Relaxed structures: Sc2MgO4

One point defect at a time was put into Sc2MgO4: O vacancy; Sc vacancy; Mg vacancy. The perfect cell has 28 atoms. Its lattice was held, and the atoms relaxed.

A neutral O vacancy in Sc2MgO4 (Fd-3m), 28-atom cell, relaxed in PBEsol (VASP):
27
Lattice="0 4.365 -4.365 0 4.365 4.365 8.73 0 0" pbc="T T T"
O 5.38 3.356 -3.355
Sc 3.269 3.285 -3.264
O 1.179 3.202 -3.184
O 1.179 1.181 -1.163
O 3.207 3.207 -1.158
O 5.55 5.548 -1.158
Sc 3.269 1.101 -1.08
Sc 1.105 3.273 -1.092
Sc 7.649 5.419 -1.099
O 5.38 1.01 -1.009
O 7.713 3.333 -1.032
O 1.008 5.379 -1.007
Mg 4.373 4.376 0.011
O 3.36 1.026 1.026
O 1.008 3.358 1.013
O 7.718 5.363 0.998
Sc 5.468 1.097 1.097
Sc 7.649 3.266 1.054
Sc 1.091 5.465 1.1
O 7.571 1.187 1.187
O 5.55 3.207 1.183
O 3.2 5.541 1.176
Mg 2.159 2.186 2.186
Mg 6.551 6.524 2.159
Sc 5.419 3.279 3.279
O 3.339 3.354 3.354
Mg 8.682 4.314 4.314

A neutral Sc vacancy in Sc2MgO4 (Fd-3m), 28-atom cell, spin-polarized, relaxed in PBEsol (VASP):
{"group": "P2/m", "cell": {"a": 6.173, "b": 6.173, "c": 8.73, "beta": 90.0}, "sites": [["Mg", "2m", 0.2409, 0, 0.1213], ["Mg", "2n", 0.2386, 0.5, 0.3648], ["O", "2m", 0.0255, 0, 0.7429], ["O", "2m", 0.4835, 0, 0.7624], ["O", "2n", 0.0268, 0.5, 0.7631], ["O", "2n", 0.4895, 0.5, 0.759], ["O", "4o", 0.2151, 0.2554, 0.5094], ["O", "4o", 0.2496, 0.2695, 0.9905], ["Sc", "1b", 0, 0.5, 0], ["Sc", "1c", 0, 0, 0.5], ["Sc", "1e", 0.5, 0.5, 0], ["Sc", "4o", 0.2632, 0.246, 0.7458]]}

A neutral Mg vacancy in Sc2MgO4 (Fd-3m), 28-atom cell, spin-polarized, relaxed in PBEsol (VASP):
{"group": "P-4m2", "cell": {"a": 6.173, "c": 8.73}, "sites": [["Mg", "1d", 0, 0, 0.5], ["Mg", "2g", 0, 0.5, 0.2456], ["O", "4j", 0, 0.2322, 0.1161], ["O", "4j", 0, 0.2656, 0.6297], ["O", "4k", 0.2071, 0.5, 0.8562], ["O", "4k", 0.2685, 0.5, 0.3814], ["Sc", "4j", 0, 0.2446, 0.8728], ["Sc", "4k", 0.2481, 0.5, 0.6224]]}
